Mn3Co4 (I4mm)

Mn3Co4 was derived from Fe3Co4 (I4/mmm) by replacing Fe by Mn, then relaxing it anew from a structure of space group I4mm.

How was it computed?
The geometry is from r2SCAN (VASP, 500 eV cutoff) under symmetry constraints. Values from PBEsol (VASP) and the machine-learned potential PET-OMat-S follow a separate relaxation.

Computing times, on virtual CPUs of a shared AMD EPYC server
Method | k-points | One run
r2SCAN (VASP) | 14×14×14 | not given
PBEsol (VASP) | 14×14×14 | not given
MS1 (VASP) | 14×14×14 | not given
PET-OMat-S | n/a | under 1 s on 1 CPU
PBEsol+DMFT (w2dynamics) | 12×12×12 | 19 min on 16 CPUs
One run is the wall time to compute the 7-atom cell from scratch, at fixed geometry with those k-points, plus any analysis of its bands, orbitals and charges, which differs between methods. DMFT's k-points and times are for primitive cells, which can have fewer atoms, and one run covers its bands and all the iterations of its loop.

r2SCAN tends to overstate a metal's moments. The formation energy's elemental references include antiferromagnetic fcc Mn. Bulk Mn3Co4 (I4mm) was computed with parallel spins. At its relaxed geometry under PBEsol, one antiparallel start ends about 40 meV per magnetic atom higher, and no other order was tried. That test may not hold for r2SCAN, which finds much larger moments.

Where are the atoms?
The crystal is tetragonal (I4mm). Its primitive cell in POSCAR format:
Mn3Co4
1.0
0 -2.8712 0
-2.8712 0 0
1.4356 -1.4356 -10.5536
Mn Co
3 4
Direct
0.0118 0.9882 0.9764
0.1456 0.8544 0.7088
0.4162 0.5838 0.1676
0.2809 0.7191 0.4383
0.5772 0.4228 0.8455
0.7188 0.2812 0.5624
0.8458 0.1542 0.3084

What does the calculation predict?
Formation energy (eV/atom): r2SCAN gives −0.101, PBEsol gives 0.100, PET-OMat-S gives 0.037
Spin moment per atom (μB): r2SCAN gives 2.60, PBEsol gives 1.71
Volume per atom (Å³): r2SCAN gives 12.43, PBEsol gives 10.78, PET-OMat-S gives 11.42
Bulk modulus (GPa): PET-OMat-S gives 124

It has no band gap in r2SCAN. The force field MEAM disagrees on the bulk modulus, giving 175 GPa. Dynamical mean-field theory (PBEsol+DMFT in w2dynamics; U = 7.3 eV and J = 0.88 eV on Co d; U = 6 eV and J = 0.76 eV on Mn d) describes the paramagnet at 600 K. Such results depend on U and J. The paramagnet is a bad metal, in which d electrons of Mn scatter too strongly to form quasiparticles, so it has no mass enhancement. It has unscreened d moments of up to 3.6 μB.

What is known of its stability?
At 0 K, PET-OMat-S finds no imaginary vibration in a supercell of 28 atoms. In r2SCAN another structure, of space group I4/mmm, lies 53 meV/atom lower.